CsAgRuBr5Cl (P1)

This crystal was built from KAgRuCl6 (P312) by replacing K by Cs, then replacing 83.3% of the Cl by Br in an ordered pattern.

How was it computed?
PBEsol: plane-wave DFT (VASP), gave the structure
HSE06: hybrid DFT (VASP), at the PBEsol geometry
PET-OMat-S: machine-learned potential, relaxed for itself

Computing times, on virtual CPUs of a shared Intel Xeon server
Method | k-points | One run
PBEsol (VASP) | 5×5×4 | not given
r2SCAN (Quantum ESPRESSO) | 5×5×4 | 28 min on 16 CPUs
TASK (VASP) | 5×5×4 | not given
HSE06 (VASP) | 3×3×2 | not given
PET-OMat-S | n/a | under 1 s on 1 CPU
PBEsol+DMFT (w2dynamics) | 6×6×4 | not given
One run is the wall time to compute the 9-atom cell from scratch, at fixed geometry with those k-points, plus any analysis of its bands, orbitals and charges, which differs between methods. DMFT's k-points and times are for primitive cells, which can have fewer atoms, and one run covers its bands and all the iterations of its loop.

The formation energy's elemental references include the Br2 molecule. The spins were started parallel, and another order may lie lower.

What does the calculation predict?
Band gap (eV): PBEsol gives 0.02, HSE06 gives 0.93
Formation energy (eV/atom): PBEsol gives −0.764, PET-OMat-S gives −0.817
Spin moment per atom (μB): PBEsol gives 0.22, HSE06 gives 0.22
Volume per atom (Å³): PBEsol gives 34.88, PET-OMat-S gives 38.00
Bulk modulus (GPa): PET-OMat-S gives 10

The PBEsol gap is so narrow that the bands may be crossed or inverted. Dynamical mean-field theory (PBEsol+DMFT in w2dynamics; U = 4.8 eV and J = 0.62 eV on Ru d; a static U of 3 eV on Br p and 4 eV on Cl p) describes the paramagnet at 600 K. Such results depend on U and J, and some true Mott insulators stay metals. The paramagnet is a bad metal, in which d electrons of Ru scatter too strongly to form quasiparticles, so it has no mass enhancement. It has unscreened d moments of up to 1.7 μB.

What is known of its stability?
At 0 K, PET-OMat-S finds a vibration that is very soft or unstable.

Where are the atoms?
The crystal is triclinic (P1). Its primitive cell in extended XYZ format, in Å:
9
Lattice="6.7259 -0.0582 -0.1105 -3.4141 5.9586 0.1731 -0.1241 0.1516 7.8768" pbc="T T T"
Br 2.488 0.16 5.375
Br 2.223 3.654 5.443
Br 4.255 3.806 2.561
Br 4.282 0.292 2.468
Br 1.224 2.011 2.624
Cl 5.253 2.115 5.207
Cs -0.196 0.28 7.746
Ru 3.304 2.003 3.949
Ag -0.066 4.023 3.978